Relaxed structures: BaW2O6

In BaW2O6, every O atom was replaced by S or Se. Each began in the structure of BaW2O6, and the atoms and the lattice relaxed within its symmetry.

BaW2O6 (C2/m), relaxed in OFR2 (VASP):
{"group": "C2/m", "cell": {"a": 5.081, "b": 8.891, "c": 5.989, "beta": 95.31}, "sites": [["Ba", "2a", 0, 0, 0], ["O", "4i", 0.1188, 0.5, 0.2773], ["O", "8j", 0.1829, 0.1874, 0.3211], ["W", "4h", 0, 0.3558, 0.5]]}

BaW2O6 (C2/m), relaxed in HISS+SOC (our DFT code):
{"group": "C2/m", "cell": {"a": 5.074, "b": 8.801, "c": 6.035, "beta": 94.74}, "sites": [["Ba", "2a", 0, 0, 0], ["O", "4i", 0.1215, 0.5, 0.285], ["O", "8j", 0.1893, 0.1872, 0.3252], ["W", "4h", 0, 0.3557, 0.5]]}

BaW2S6 (C2/m), relaxed in PBEsol (our DFT code):
{"group": "C2/m", "cell": {"a": 5.803, "b": 10.747, "c": 7.18, "beta": 102.45}, "sites": [["Ba", "2a", 0, 0, 0], ["S", "4i", 0.0761, 0.5, 0.2618], ["S", "8j", 0.1333, 0.19, 0.3223], ["W", "4h", 0, 0.3686, 0.5]]}

BaW2S6 (C2/m), relaxed in r2SCAN (our DFT code):
{"group": "C2/m", "cell": {"a": 5.929, "b": 10.747, "c": 7.257, "beta": 100.33}, "sites": [["Ba", "2a", 0, 0, 0], ["S", "4i", 0.0843, 0.5, 0.2668], ["S", "8j", 0.1472, 0.1891, 0.3226], ["W", "4h", 0, 0.3676, 0.5]]}

BaW2S6 (C2/m), relaxed in HISS+SOC (our DFT code):
{"group": "C2/m", "cell": {"a": 5.94, "b": 10.601, "c": 7.217, "beta": 99.07}, "sites": [["Ba", "2a", 0, 0, 0], ["S", "4i", 0.0831, 0.5, 0.2666], ["S", "8j", 0.1541, 0.1891, 0.3234], ["W", "4h", 0, 0.3668, 0.5]]}

BaW2Se6 (C2/m), relaxed in PBEsol (our DFT code):
{"group": "C2/m", "cell": {"a": 6.056, "b": 11.161, "c": 7.561, "beta": 104.36}, "sites": [["Ba", "2a", 0, 0, 0], ["Se", "4i", 0.0704, 0.5, 0.2558], ["Se", "8j", 0.12, 0.189, 0.3221], ["W", "4h", 0, 0.3719, 0.5]]}

BaW2Se6 (C2/m), relaxed in r2SCAN (our DFT code):
{"group": "C2/m", "cell": {"a": 6.192, "b": 11.183, "c": 7.622, "beta": 101.81}, "sites": [["Ba", "2a", 0, 0, 0], ["Se", "4i", 0.0765, 0.5, 0.2595], ["Se", "8j", 0.1366, 0.1886, 0.3223], ["W", "4h", 0, 0.3706, 0.5]]}

BaW2Se6 (C2/m), relaxed in OFR2 (VASP):
{"group": "C2/m", "cell": {"a": 6.096, "b": 11.152, "c": 7.542, "beta": 103.15}, "sites": [["Ba", "2a", 0, 0, 0], ["Se", "4i", 0.0743, 0.5, 0.2557], ["Se", "8j", 0.1273, 0.1887, 0.3206], ["W", "4h", 0, 0.3715, 0.5]]}

BaW2Se6 (C2/m), relaxed in HISS+SOC (our DFT code):
{"group": "C2/m", "cell": {"a": 6.203, "b": 11.037, "c": 7.57, "beta": 99.98}, "sites": [["Ba", "2a", 0, 0, 0], ["Se", "4i", 0.0761, 0.5, 0.2588], ["Se", "8j", 0.1456, 0.1887, 0.3235], ["W", "4h", 0, 0.3699, 0.5]]}
